Relaxed structures: MgCoGeO4

Biaxial strain was applied to MgCoGeO4 in the (010) plane. Positive strain is tensile. Indices refer to the conventional cell of the ordered crystal (Imma). The atoms and the rest of the lattice relaxed, so that the only stress is the imposed one.

MgCoGeO4 (Imma), -0.5% biaxial strain in the (010) plane, spin-polarized, relaxed in PBEsol:
{"group": "Imma", "cell": {"a": 5.841, "b": 5.907, "c": 8.293}, "sites": [["Co", "4e", 0, 0.25, 0.1141], ["Ge", "4d", 0.25, 0.25, 0.75], ["Mg", "4b", 0, 0, 0.5], ["O", "8h", 0, 0.0277, 0.7492], ["O", "8i", 0.2359, 0.25, 0.5257]]}

MgCoGeO4 (Imma), +0.5% biaxial strain in the (010) plane, spin-polarized, relaxed in PBEsol:
{"group": "Imma", "cell": {"a": 5.854, "b": 5.9, "c": 8.376}, "sites": [["Co", "4e", 0, 0.25, 0.3608], ["Ge", "4a", 0, 0, 0], ["Mg", "4d", 0.25, 0.25, 0.75], ["O", "8h", 0, 0.0136, 0.7776], ["O", "8i", 0.2239, 0.25, 0.9988]]}

MgCoGeO4 (Imma), +1% biaxial strain in the (010) plane, spin-polarized, relaxed in PBEsol:
{"group": "Imma", "cell": {"a": 5.828, "b": 5.929, "c": 8.418}, "sites": [["Co", "4e", 0, 0.25, 0.1407], ["Ge", "4b", 0, 0, 0.5], ["Mg", "4d", 0.25, 0.25, 0.75], ["O", "8h", 0, 0.0134, 0.7214], ["O", "8i", 0.2247, 0.25, 0.5013]]}

MgCoGeO4 (Imma), +1% biaxial strain in the (010) plane, other dimensions held, spin-polarized, relaxed in PBEsol:
{"group": "Imma", "cell": {"a": 5.88, "b": 5.929, "c": 8.418}, "sites": [["Co", "4e", 0, 0.25, 0.1399], ["Ge", "4b", 0, 0, 0.5], ["Mg", "4d", 0.25, 0.25, 0.75], ["O", "8h", 0, 0.0137, 0.7218], ["O", "8i", 0.2236, 0.25, 0.501]]}
